Relaxed structures: KMnCl3

One point defect at a time was put into KMnCl3: Cl vacancy (2-fold site); K vacancy; Mn vacancy. The perfect cell has 30 atoms. Its lattice was held, and the atoms relaxed.

KMnCl3 (I4/mcm), spin-polarized, relaxed in PBEsol:
{"group": "I4/mcm", "cell": {"a": 6.848, "c": 10.014}, "sites": [["Cl", "4a", 0, 0, 0.25], ["Cl", "8h", 0.2015, 0.2985, 0], ["K", "4b", 0, 0.5, 0.25], ["Mn", "4c", 0, 0, 0]]}

A neutral Cl vacancy (2-fold site) in KMnCl3 (I4/mcm), 30-atom cell, spin-polarized, relaxed in PBEsol:
{"group": "I422", "cell": {"a": 6.848, "c": 30.042}, "sites": [["Cl", "2a", 0, 0, 0], ["Cl", "4e", 0, 0, 0.1638], ["Cl", "4e", 0, 0, 0.3306], ["Cl", "8j", 0.1979, 0.3021, 0.25], ["Cl", "16k", 0.2032, 0.2856, 0.5785], ["K", "4c", 0, 0.5, 0], ["K", "8f", 0, 0.5, 0.1654], ["Mn", "4e", 0, 0, 0.0817], ["Mn", "4e", 0, 0, 0.2473], ["Mn", "4e", 0, 0, 0.4086]]}

A neutral K vacancy in KMnCl3 (I4/mcm), 30-atom cell, spin-polarized, relaxed in PBEsol:
{"group": "I-4", "cell": {"a": 6.848, "c": 30.042}, "sites": [["Cl", "4f", 0, 0.5, 0.1721], ["Cl", "4f", 0, 0.5, 0.5006], ["Cl", "4f", 0, 0.5, 0.6706], ["Cl", "8g", 0.1966, 0.8034, 0.2503], ["Cl", "8g", 0.2229, 0.2251, 0.087], ["Cl", "8g", 0.2288, 0.2316, 0.4118], ["K", "2a", 0, 0, 0], ["K", "4e", 0, 0, 0.1642], ["K", "4e", 0, 0, 0.3369], ["Mn", "2c", 0, 0.5, 0.25], ["Mn", "2d", 0, 0.5, 0.75], ["Mn", "4f", 0, 0.5, 0.0788], ["Mn", "4f", 0, 0.5, 0.5801]]}

A neutral Mn vacancy in KMnCl3 (I4/mcm), 30-atom cell, spin-polarized, relaxed in PBEsol:
{"group": "I4/m", "cell": {"a": 6.848, "c": 30.042}, "sites": [["Cl", "4e", 0, 0, 0.0913], ["Cl", "4e", 0, 0, 0.2465], ["Cl", "4e", 0, 0, 0.4134], ["Cl", "8h", 0.2326, 0.7659, 0.5], ["Cl", "16i", 0.1986, 0.3, 0.3313], ["K", "4d", 0, 0.5, 0.25], ["K", "8g", 0, 0.5, 0.0768], ["Mn", "2b", 0, 0, 0.5], ["Mn", "4e", 0, 0, 0.167], ["Mn", "4e", 0, 0, 0.3338]]}
